Relaxed structures: HfSn

Films of HfSn with (001) faces were cut to different thicknesses. Each has the bulk's composition, and bare surfaces. The in-plane lattice was held at the bulk's, and all atoms relaxed.

HfSn (P213), relaxed in PBEsol (Quantum ESPRESSO):
{"group": "P2_13", "cell": {"a": 5.598}, "sites": [["Hf", "4a", 0.1437, 0.1437, 0.1437], ["Sn", "4a", 0.1563, 0.3437, 0.6563]]}

The (001) surface of HfSn (P213), 5.6 Å film, relaxed in PBEsol (Quantum ESPRESSO):
8
Lattice="5.5983 0 0 0 5.5983 0 0 0 16.9849" pbc="T T F"
Sn 4.615 3.179 6.649
Hf 3.718 0.375 6.878
Sn 0.941 0.864 7.483
Hf 1.923 3.626 7.697
Hf 4.722 4.772 9.288
Sn 3.741 1.935 9.502
Hf 0.919 2.424 10.107
Sn 1.816 5.218 10.336

The (001) surface of HfSn (P213), 8.4 Å film, relaxed in PBEsol (Quantum ESPRESSO):
12
Lattice="5.5983 0 0 0 5.5983 0 0 0 19.7809" pbc="T T F"
Sn 4.526 3.324 6.63
Hf 3.676 0.469 6.864
Sn 0.898 1.034 7.435
Hf 1.811 3.786 7.747
Sn 3.683 2.116 9.366
Hf 4.718 4.946 9.419
Hf 0.881 2.147 10.362
Sn 1.915 4.915 10.415
Hf 3.788 0.987 12.034
Sn 4.701 3.833 12.346
Hf 1.923 3.268 12.917
Sn 1.073 0.525 13.151

The (001) surface of HfSn (P213), 11.2 Å film, relaxed in PBEsol (Quantum ESPRESSO):
16
Lattice="5.5983 0 0 0 5.5983 0 0 0 22.577" pbc="T T F"
Sn 4.54 2.85 6.578
Hf 3.714 0.015 6.849
Sn 0.936 0.573 7.546
Hf 1.858 3.31 7.756
Sn 3.734 1.614 9.347
Hf 4.773 4.446 9.34
Sn 1.943 4.776 10.319
Hf 0.895 1.988 10.404
Hf 3.694 0.811 12.173
Sn 4.742 3.621 12.258
Sn 0.935 1.186 13.23
Hf 1.974 3.951 13.237
Hf 4.657 5.087 14.821
Sn 3.735 2.226 15.031
Hf 0.915 2.784 15.728
Sn 1.741 5.548 15.999
